Relaxed structures: ZrTi4N5

The amount of Bi in ZrTi4N5 was varied, by putting it in place of one Ti atom (site 1 of 2) in cells of 20 and 10 atoms. In each cell the atoms and the lattice relaxed.

ZrTi4N5 (Immm), relaxed in revTPSS (VASP):
{"group": "Immm", "cell": {"a": 3.051, "b": 4.334, "c": 15.259}, "sites": [["N", "2d", 0, 0.5, 0], ["N", "4j", 0, 0.5, 0.2001], ["N", "4j", 0, 0.5, 0.3936], ["Ti", "4i", 0, 0, 0.2025], ["Ti", "4i", 0, 0, 0.3964], ["Zr", "2a", 0, 0, 0]]}

Bi substituting for Ti (site 1 of 2) in ZrTi4N5 (Immm), 12.5% Bi, relaxed in PBE (VASP):
20
Lattice="3.1362 4.4328 0 -3.1323 4.4301 0 -1.5681 -2.2164 7.8441" pbc="T T T"
Bi 1.568 2.216 1.586
N -1.564 4.28 1.645
N 1.568 4.583 1.645
Ti -1.566 2.215 1.777
N -0.096 2.213 3.247
N 0.099 6.65 3.247
Ti 0 0 3.259
Ti 0.002 4.431 3.265
N -1.564 0.003 4.697
Ti 1.568 2.216 4.748
N -1.568 4.427 4.697
Ti -1.566 2.215 4.758
Ti 0 0 6.113
Ti 0.002 4.431 6.146
N -3.143 2.211 6.18
N 0.011 2.219 6.18
N -1.669 -0.005 7.709
N -1.463 4.435 7.709
Zr -1.566 2.215 7.755
Zr 1.568 2.216 7.764

Bi substituting for Ti (site 1 of 2) in ZrTi4N5 (Immm), 25% Bi, relaxed in PBE (VASP):
10
Lattice="-3.1445 0 0 0 4.5324 0 1.5722 -2.2662 -8.1603" pbc="T T T"
Bi 0 0 -6.456
N 0 2.266 -6.448
N -1.572 0 -4.645
Ti -1.572 2.266 -4.64
N 0 2.266 -3.266
Ti 0 0 -3.145
Ti -1.572 2.266 -1.824
N -1.572 0 -1.741
N 0 2.266 -0.289
Zr 0 0 -0.185

Bi substituting for Ti (site 1 of 2) in ZrTi4N5 (Immm), 25% Bi, relaxed in revTPSS (VASP):
10
Lattice="-3.1262 0 0 0 4.5149 0 1.5631 -2.2574 -8.1416" pbc="T T T"
Bi 0 0 -6.454
N 0 2.257 -6.388
Ti -1.563 2.257 -4.658
N -1.563 0 -4.642
N 0 2.257 -3.257
Ti 0 0 -3.143
Ti -1.563 2.257 -1.819
N -1.563 0 -1.74
N 0 2.257 -0.286
Zr 0 0 -0.178
